Crystal record: Eu4Au7Sn9 (P-4m2)

The starting structure is that of Sr4Au7Sn9 (P-4m2), with Sr replaced by Eu.

VASP relaxed the atoms and the lattice in PBE+U, with PBE PAW potentials (Sn_d, Eu, Au), a 520 eV cutoff, Gaussian smearing of 0.1 eV, U = 6 eV on Eu f and 6×6×1 k-points along the computed cell's own vectors. The spins are collinear and spin–orbit coupling is left out, so no moment has an orbital part. An atom's moment is the part within a sphere round it, so the atoms' moments needn't add up to the cell's. In a test, a search of spin orders like the one below ended with antiparallel spins for three in four known antiferromagnets, and with parallel ones for seven in eight ferromagnets.

Computing times, on virtual CPUs of a shared Intel Xeon server
Method | k-points | Work | Runs | Total CPU time
PBE+U (VASP) | 6×6×1 | 1 cell of 20 atoms, relaxed | 8 | 68 h
A total includes any relaxation, mostly from another method's geometry, and further runs for band edges, spin states, other properties or references, whose cells and meshes can differ.

A machine-learned potential finds that the relaxed structure, once disturbed, distorts and gains about 8 meV per atom or more. The PBE+U formation energy is against the pure elements, each relaxed by the same method, and has no fitted corrections. In a test on known compounds, such values lay typically 0.05 eV per atom from measured enthalpies, and over 0.18 in one case of ten. It doesn't show whether the crystal is stable against other compounds.

The crystal is tetragonal (P-4m2). Its 20-atom cell in fractional coordinates:
a, b, c = 4.783, 4.783, 23.008 Å; α, β, γ = 90°, 90°, 90°
Sn 0.5 0 0.0723
Sn 0.5 0 0.5614
Sn 0 0.5 0.9277
Sn 0 0.5 0.4386
Sn 0.5 0.5 0.7433
Sn 0.5 0.5 0.2567
Sn 0 0 0.744
Sn 0 0 0.256
Sn 0.5 0.5 0
Eu 0.5 0 0.8689
Eu 0.5 0 0.3847
Eu 0 0.5 0.1311
Eu 0 0.5 0.6153
Au 0.5 0 0.1884
Au 0.5 0 0.6783
Au 0 0.5 0.8116
Au 0 0.5 0.3217
Au 0.5 0.5 0.5
Au 0 0 0
Au 0 0 0.5

Spin moments in μB, in the same order of atoms:
PBE+U: 0.00 0.01 0.00 −0.01 0.00 0.00 0.00 0.00 0.00 6.75 6.74 −6.75 −6.74 0.01 0.01 −0.01 −0.01 0.00 0.00 0.00

Property | Method and value
Net spin moment of the 20-atom cell | PBE+U gives 0.00 μB
Formation energy | PBE+U gives −0.515 eV/atom
Volume | PBE+U gives 26.32 Å³ per atom

In PBE+U the state given has antiparallel spins that cancel, and no gap or one of under 0.1 eV. Its spins started with sizes of 7 μB on Eu. The crystal was first relaxed from a start with parallel spins, and two other patterns of signs were then tried at that geometry. The lower lay 1 meV per atom of Eu below the first state, so it was relaxed in its turn and is the one given. The first had parallel spins, with a net moment of 28.41 μB for this cell. So small a difference leaves the true order open. The relaxation kept the symmetry of the atoms and their starting spins. Any distortions of under 0.02 Å were then averaged out.